Zr3VSi4C8 (P1)

Zr3VSi4C8 was modelled from TaSiC2 (Cm; itself made from SiC by substitution) by replacing 75% of the Ta by Zr in an ordered pattern, then replacing Ta by V.

Structure relaxed by PBEsol in the program GPAW. Relaxed separately: the machine-learned potential SevenNet-l3i5.

Computing times, on virtual CPUs of a shared Intel Xeon server
Method | k-points | One run
PBEsol (GPAW) | 6×6×5 | 7.3 min on 8 CPUs
r2SCAN (VASP) | 6×6×5 | not given
TM (VASP) | 6×6×5 | not given
SevenNet-l3i5 | n/a | 1.1 s on 1 CPU
PBEsol+DMFT (w2dynamics) | 6×6×6 | not given
One run is the wall time to compute the 16-atom cell from scratch, at fixed geometry with those k-points, plus any analysis of its bands, orbitals and charges, which differs between methods. DMFT's k-points and times are for primitive cells, which can have fewer atoms, and one run covers its bands and all the iterations of its loop.

The formation energy's elemental references include diamond-cubic C. The density of states is a broadened average over interpolated bands, and can be 20% or more from the value at the Fermi level itself.

The crystal is triclinic (P1). Its primitive cell in extended XYZ format, in Å:
16
Lattice="5.6719 1.6344 -0.5025 2.7688 1.6458 4.9584 0.0054 -6.5599 -0.0108" pbc="T T T"
C 4.936 -0.03 -0.03
C 5 -3.262 0.004
C 2.371 -4.913 -0.185
C 2.29 -1.664 -0.032
C 3.222 -4.927 3.073
C 3.03 -1.632 3.067
C 6.281 1.518 2.348
C 6.235 -1.504 2.362
Si 5.917 1.62 4.164
Si 5.979 -1.619 4.188
Si 3.318 0.003 4.057
Si 3.339 -3.282 3.995
Zr 4.407 -4.954 1.196
Zr 4.329 -1.619 1.234
Zr 1.355 -4.893 1.878
V 1.344 -1.637 2.004

Method | Formation energy (eV/atom) | Volume per atom (Å³) | Bulk modulus (GPa) | Density of states within 0.4 eV of E_F (states/eV per atom)
PBEsol | −0.027 | 12.10 | n/a | 0.22
SevenNet-l3i5 | −0.109 | 12.55 | 192 | n/a

It has no band gap in PBEsol, and the states at the Fermi level are mainly V d and Zr d. Dynamical mean-field theory (PBEsol+DMFT in w2dynamics; U = 4.9 eV and J = 0.64 eV on V d) describes the paramagnet at 600 K. Such results depend on U and J. The paramagnet is a Fermi liquid. It has a mass enhancement of 1.1 and no large unscreened d moment.

At 0 K, SevenNet-l3i5 finds no imaginary vibration at the zone centre.